Relaxed structures: NbMo3C2N2

In strained NbMo3C2N2, one N atom in 8 (next to 3 Mo and 3 Nb) was replaced by O, P or S. All runs used one cell of 32 atoms, in which the atoms and the lattice normal to the strained plane relaxed.

NbMo3C2N2 (P3m1), under +1.2% of biaxial strain in the (0001) plane, relaxed in PBE:
{"group": "P3m1", "cell": {"a": 2.945, "c": 11.402}, "sites": [["C", "1b", "1/3", "2/3", 0.1235], ["C", "1b", "1/3", "2/3", 0.3679], ["Mo", "1a", 0, 0, 0.0023], ["Mo", "1a", 0, 0, 0.2481], ["Mo", "1a", 0, 0, 0.7536], ["N", "1c", "2/3", "1/3", 0.6354], ["N", "1c", "2/3", "1/3", 0.8701], ["Nb", "1a", 0, 0, 0.4992]]}

NbMo3C2N2 (P3m1), under +1.2% of biaxial strain in the (0001) plane, relaxed in r2SCAN:
{"group": "P3m1", "cell": {"a": 2.945, "c": 11.359}, "sites": [["C", "1b", "1/3", "2/3", 0.1232], ["C", "1b", "1/3", "2/3", 0.3678], ["Mo", "1a", 0, 0, 0.0023], ["Mo", "1a", 0, 0, 0.248], ["Mo", "1a", 0, 0, 0.7537], ["N", "1c", "2/3", "1/3", 0.6358], ["N", "1c", "2/3", "1/3", 0.87], ["Nb", "1a", 0, 0, 0.4993]]}

O substituting for N (next to 3 Mo and 3 Nb) in NbMo3C2N2 (P3m1), under +1.2% of biaxial strain in the (0001) plane, 1 in 8, relaxed in PBE:
{"group": "P3m1", "cell": {"a": 5.891, "c": 11.423}, "sites": [["C", "1b", "1/3", "2/3", 0.6326], ["C", "1b", "1/3", "2/3", 0.8771], ["C", "3d", 0.3334, 0.1667, 0.8761], ["C", "3d", 0.334, 0.167, 0.6323], ["Mo", "1c", "2/3", "1/3", 0.2454], ["Mo", "1c", "2/3", "1/3", 0.7519], ["Mo", "1c", "2/3", "1/3", 0.9967], ["Mo", "3d", 0.1653, 0.3305, 0.9975], ["Mo", "3d", 0.1666, 0.3332, 0.7522], ["Mo", "3d", 0.1702, 0.3404, 0.2447], ["N", "1a", 0, 0, 0.1323], ["N", "3d", 0.0006, 0.5003, 0.3646], ["N", "3d", 0.001, 0.5005, 0.1286], ["Nb", "1c", "2/3", "1/3", 0.5005], ["Nb", "3d", 0.1693, 0.3387, 0.5025], ["O", "1a", 0, 0, 0.3681]]}

O substituting for N (next to 3 Mo and 3 Nb) in NbMo3C2N2 (P3m1), under +1.2% of biaxial strain in the (0001) plane, 1 in 8, relaxed in r2SCAN:
{"group": "P3m1", "cell": {"a": 5.891, "c": 11.376}, "sites": [["C", "1b", "1/3", "2/3", 0.6332], ["C", "1b", "1/3", "2/3", 0.8788], ["C", "3d", 0.3338, 0.1669, 0.876], ["C", "3d", 0.334, 0.167, 0.6323], ["Mo", "1c", "2/3", "1/3", 0.2451], ["Mo", "1c", "2/3", "1/3", 0.752], ["Mo", "1c", "2/3", "1/3", 0.9969], ["Mo", "3d", 0.1599, 0.3198, 0.9976], ["Mo", "3d", 0.167, 0.334, 0.7523], ["Mo", "3d", 0.1706, 0.3412, 0.2447], ["N", "1a", 0, 0, 0.1334], ["N", "3d", 0.0013, 0.5007, 0.1284], ["N", "3d", 0.5001, 0.0001, 0.3638], ["Nb", "1c", "2/3", "1/3", 0.5008], ["Nb", "3d", 0.1707, 0.3414, 0.5023], ["O", "1a", 0, 0, 0.3675]]}

P substituting for N (next to 3 Mo and 3 Nb) in NbMo3C2N2 (P3m1), under +1.2% of biaxial strain in the (0001) plane, 1 in 8, relaxed in PBE:
{"group": "P3m1", "cell": {"a": 5.891, "c": 11.565}, "sites": [["C", "1b", "1/3", "2/3", 0.6396], ["C", "1b", "1/3", "2/3", 0.8784], ["C", "3d", 0.334, 0.167, 0.8762], ["C", "3d", 0.335, 0.1675, 0.6349], ["Mo", "1c", "2/3", "1/3", 0.2457], ["Mo", "1c", "2/3", "1/3", 0.7537], ["Mo", "1c", "2/3", "1/3", 0.9968], ["Mo", "3d", 0.1608, 0.3217, 0.9965], ["Mo", "3d", 0.1667, 0.3334, 0.7546], ["Mo", "3d", 0.175, 0.3499, 0.2399], ["N", "1a", 0, 0, 0.126], ["N", "3d", 0.0015, 0.5007, 0.3616], ["N", "3d", 0.5029, 0.0059, 0.1247], ["Nb", "1c", "2/3", "1/3", 0.503], ["Nb", "3d", 0.1728, 0.3455, 0.508], ["P", "1a", 0, 0, 0.3678]]}

P substituting for N (next to 3 Mo and 3 Nb) in NbMo3C2N2 (P3m1), under +1.2% of biaxial strain in the (0001) plane, 1 in 8, relaxed in r2SCAN:
{"group": "P3m1", "cell": {"a": 5.891, "c": 11.52}, "sites": [["C", "1b", "1/3", "2/3", 0.6401], ["C", "1b", "1/3", "2/3", 0.8795], ["C", "3d", 0.3342, 0.1671, 0.8763], ["C", "3d", 0.3353, 0.1676, 0.6349], ["Mo", "1c", "2/3", "1/3", 0.2454], ["Mo", "1c", "2/3", "1/3", 0.7539], ["Mo", "1c", "2/3", "1/3", 0.997], ["Mo", "3d", 0.1575, 0.3151, 0.9964], ["Mo", "3d", 0.1669, 0.3339, 0.7546], ["Mo", "3d", 0.1749, 0.3497, 0.2398], ["N", "1a", 0, 0, 0.1269], ["N", "3d", 0.0014, 0.5007, 0.3608], ["N", "3d", 0.5029, 0.0058, 0.1247], ["Nb", "1c", "2/3", "1/3", 0.5034], ["Nb", "3d", 0.1735, 0.347, 0.5077], ["P", "1a", 0, 0, 0.368]]}

S substituting for N (next to 3 Mo and 3 Nb) in NbMo3C2N2 (P3m1), under +1.2% of biaxial strain in the (0001) plane, 1 in 8, relaxed in PBE:
{"group": "P3m1", "cell": {"a": 5.891, "c": 11.55}, "sites": [["C", "1b", "1/3", "2/3", 0.639], ["C", "1b", "1/3", "2/3", 0.878], ["C", "3d", 0.3339, 0.167, 0.8759], ["C", "3d", 0.3351, 0.1676, 0.6345], ["Mo", "1c", "2/3", "1/3", 0.2457], ["Mo", "1c", "2/3", "1/3", 0.7535], ["Mo", "1c", "2/3", "1/3", 0.9968], ["Mo", "3d", 0.1615, 0.3231, 0.9966], ["Mo", "3d", 0.1667, 0.3333, 0.7543], ["Mo", "3d", 0.1754, 0.3507, 0.2401], ["N", "1a", 0, 0, 0.1266], ["N", "3d", 0.0011, 0.5006, 0.3626], ["N", "3d", 0.5022, 0.0044, 0.1246], ["Nb", "1c", "2/3", "1/3", 0.503], ["Nb", "3d", 0.1729, 0.3458, 0.5075], ["S", "1a", 0, 0, 0.3691]]}

S substituting for N (next to 3 Mo and 3 Nb) in NbMo3C2N2 (P3m1), under +1.2% of biaxial strain in the (0001) plane, 1 in 8, relaxed in r2SCAN:
{"group": "P3m1", "cell": {"a": 5.891, "c": 11.506}, "sites": [["C", "1b", "1/3", "2/3", 0.6398], ["C", "1b", "1/3", "2/3", 0.8792], ["C", "3d", 0.3343, 0.1671, 0.876], ["C", "3d", 0.3354, 0.1677, 0.6345], ["Mo", "1c", "2/3", "1/3", 0.2453], ["Mo", "1c", "2/3", "1/3", 0.7537], ["Mo", "1c", "2/3", "1/3", 0.997], ["Mo", "3d", 0.1576, 0.3153, 0.9965], ["Mo", "3d", 0.1669, 0.3339, 0.7544], ["Mo", "3d", 0.1755, 0.3511, 0.2399], ["N", "1a", 0, 0, 0.1277], ["N", "3d", 0.0008, 0.5004, 0.3617], ["N", "3d", 0.5022, 0.0044, 0.1244], ["Nb", "1c", "2/3", "1/3", 0.5034], ["Nb", "3d", 0.1741, 0.3483, 0.5074], ["S", "1a", 0, 0, 0.3695]]}
